Relaxed structures: Co3Ni5Si8

A uniaxial stress strained Co3Ni5Si8 along [001]. Positive strain is tensile. Indices refer to the conventional cell of the ordered crystal (Pm). The atoms and the rest of the lattice relaxed, so that the only stress is the imposed one.

Co3Ni5Si8 (Pm), -2% uniaxial strain along [001], relaxed in PBE (VASP):
{"group": "Pm", "cell": {"a": 5.176, "b": 3.267, "c": 11.358, "beta": 90.06}, "sites": [["Co", "1a", 0.0056, 0, 0.4041], ["Co", "1b", 0.4938, 0.5, 0.1539], ["Co", "1b", 0.994, 0.5, 0.0957], ["Ni", "1a", 0.0072, 0, 0.9045], ["Ni", "1a", 0.5064, 0, 0.845], ["Ni", "1a", 0.5074, 0, 0.3456], ["Ni", "1b", 0.492, 0.5, 0.6539], ["Ni", "1b", 0.991, 0.5, 0.5962], ["Si", "1a", 0.1799, 0, 0.7108], ["Si", "1a", 0.1804, 0, 0.2093], ["Si", "1a", 0.6811, 0, 0.5362], ["Si", "1a", 0.6868, 0, 0.0451], ["Si", "1b", 0.3081, 0.5, 0.4569], ["Si", "1b", 0.3226, 0.5, 0.9661], ["Si", "1b", 0.8176, 0.5, 0.7904], ["Si", "1b", 0.8262, 0.5, 0.2864]]}

Co3Ni5Si8 (Pm), -1% uniaxial strain along [001], relaxed in PBE (VASP):
{"group": "Pm", "cell": {"a": 5.211, "b": 3.217, "c": 11.473, "beta": 90.06}, "sites": [["Co", "1a", 0.0047, 0, 0.4038], ["Co", "1b", 0.4947, 0.5, 0.1541], ["Co", "1b", 0.9949, 0.5, 0.0958], ["Ni", "1a", 0.0067, 0, 0.9044], ["Ni", "1a", 0.5055, 0, 0.8455], ["Ni", "1a", 0.5067, 0, 0.3457], ["Ni", "1b", 0.4926, 0.5, 0.6537], ["Ni", "1b", 0.9914, 0.5, 0.5962], ["Si", "1a", 0.1805, 0, 0.7125], ["Si", "1a", 0.1816, 0, 0.2106], ["Si", "1a", 0.6816, 0, 0.5346], ["Si", "1a", 0.6874, 0, 0.0435], ["Si", "1b", 0.3072, 0.5, 0.4583], ["Si", "1b", 0.3222, 0.5, 0.9676], ["Si", "1b", 0.8168, 0.5, 0.7887], ["Si", "1b", 0.8254, 0.5, 0.2848]]}

Co3Ni5Si8 (Pm), +1% uniaxial strain along [001], relaxed in PBE (VASP):
{"group": "Pm", "cell": {"a": 5.271, "b": 3.124, "c": 11.705, "beta": 90.06}, "sites": [["Co", "1a", 0.003, 0, 0.4031], ["Co", "1b", 0.4962, 0.5, 0.154], ["Co", "1b", 0.9964, 0.5, 0.0962], ["Ni", "1a", 0.0059, 0, 0.904], ["Ni", "1a", 0.5041, 0, 0.8464], ["Ni", "1a", 0.5055, 0, 0.3459], ["Ni", "1b", 0.4938, 0.5, 0.6534], ["Ni", "1b", 0.9922, 0.5, 0.5963], ["Si", "1a", 0.182, 0, 0.7153], ["Si", "1a", 0.1839, 0, 0.213], ["Si", "1a", 0.6827, 0, 0.532], ["Si", "1a", 0.6888, 0, 0.0408], ["Si", "1b", 0.3057, 0.5, 0.461], ["Si", "1b", 0.3209, 0.5, 0.9702], ["Si", "1b", 0.8154, 0.5, 0.7859], ["Si", "1b", 0.8235, 0.5, 0.2824]]}

Co3Ni5Si8 (Pm), +2% uniaxial strain along [001], relaxed in PBE (VASP):
{"group": "Pm", "cell": {"a": 5.276, "b": 3.1, "c": 11.821, "beta": 90.07}, "sites": [["Co", "1a", 0.0024, 0, 0.4027], ["Co", "1b", 0.4968, 0.5, 0.1538], ["Co", "1b", 0.9971, 0.5, 0.0966], ["Ni", "1a", 0.0055, 0, 0.9038], ["Ni", "1a", 0.5036, 0, 0.8469], ["Ni", "1a", 0.505, 0, 0.3461], ["Ni", "1b", 0.4942, 0.5, 0.653], ["Ni", "1b", 0.9926, 0.5, 0.5965], ["Si", "1a", 0.1826, 0, 0.7161], ["Si", "1a", 0.1847, 0, 0.2136], ["Si", "1a", 0.6831, 0, 0.5311], ["Si", "1a", 0.6895, 0, 0.0401], ["Si", "1b", 0.3051, 0.5, 0.4618], ["Si", "1b", 0.3203, 0.5, 0.971], ["Si", "1b", 0.8147, 0.5, 0.7852], ["Si", "1b", 0.8228, 0.5, 0.2817]]}

Co3Ni5Si8 (Pm), +2% uniaxial strain along [001], other dimensions held, relaxed in PBE (VASP):
{"group": "Pm", "cell": {"a": 5.256, "b": 3.159, "c": 11.821, "beta": 90.06}, "sites": [["Co", "1a", 0.0025, 0, 0.4024], ["Co", "1b", 0.4968, 0.5, 0.1534], ["Co", "1b", 0.997, 0.5, 0.097], ["Ni", "1a", 0.0053, 0, 0.9036], ["Ni", "1a", 0.5035, 0, 0.8472], ["Ni", "1a", 0.5049, 0, 0.3464], ["Ni", "1b", 0.4943, 0.5, 0.6526], ["Ni", "1b", 0.9928, 0.5, 0.5969], ["Si", "1a", 0.1826, 0, 0.7151], ["Si", "1a", 0.1844, 0, 0.2126], ["Si", "1a", 0.6831, 0, 0.5319], ["Si", "1a", 0.6896, 0, 0.0415], ["Si", "1b", 0.3046, 0.5, 0.4605], ["Si", "1b", 0.3207, 0.5, 0.9704], ["Si", "1b", 0.8145, 0.5, 0.7863], ["Si", "1b", 0.8234, 0.5, 0.2825]]}
